Computed properties of AlB3N3As (Cm)

AlB3N3As was built from AlB3N3P (Cm; itself made from BN by substitution) by replacing P by As.

VASP relaxed the cell in r2SCAN, with PBE PAW potentials (B, N, Al, As), a 520 eV cutoff, Gaussian smearing of 0.1 eV. That geometry also served for AM05 (VASP). A copy was also relaxed with PBEsol (Quantum ESPRESSO) and the machine-learned potential PET-OMat-S.

Computing times, on virtual CPUs of a shared Intel Xeon server
Method | k-points | One run
r2SCAN (VASP) | 13×8×13 | not given
r2SCAN (GPAW) | 13×8×13 | 18 min on 8 CPUs
PBEsol (Quantum ESPRESSO) | 13×8×13 | not given
AM05 (VASP) | 13×8×13 | not given
HSE06 (VASP) | 12×8×12 | not given
PET-OMat-S | n/a | under 1 s on 1 CPU
One run is the wall time to compute the 8-atom cell from scratch, at fixed geometry with those k-points, plus any analysis of its bands, orbitals and charges, which differs between methods. HSE06 (VASP) takes its exact exchange from every second k-point along each axis.

The density of states is a broadened average over interpolated bands, and can be 20% or more from the value at the Fermi level itself.

{"space_group": "Cm (No. 8)", "abc_angstrom": [12.614, 2.831, 4.921], "angles": [90, 107.69, 90], "sites": [["B", "2a", 0.7113, 0, 0.3981], ["B", "2a", 0.5511, 0, 0.9174], ["B", "2a", 0.2843, 0, 0.8515], ["N", "2a", 0.5815, 0, 0.2366], ["N", "2a", 0.2407, 0, 0.5567], ["N", "2a", 0.039, 0, 0.777], ["Al", "2a", 0.0228, 0, 0.387], ["As", "2a", 0.8193, 0, 0.1257]]}

At 0 K, PET-OMat-S finds no imaginary vibration in a supercell of 32 atoms.

Method | Formation energy (eV/atom) | Volume per atom (Å³) | Bulk modulus (GPa) | Density of states at E_F (states/eV per atom)
r2SCAN | −0.611 | 10.46 | n/a | 0.06
PBEsol | −0.553 | 10.42 | n/a | 0.18
PET-OMat-S | −0.523 | 10.65 | 144 | n/a
AM05 | n/a | n/a | n/a | 0.13

It has no band gap in r2SCAN, and the states at the Fermi level are mainly B p and As p.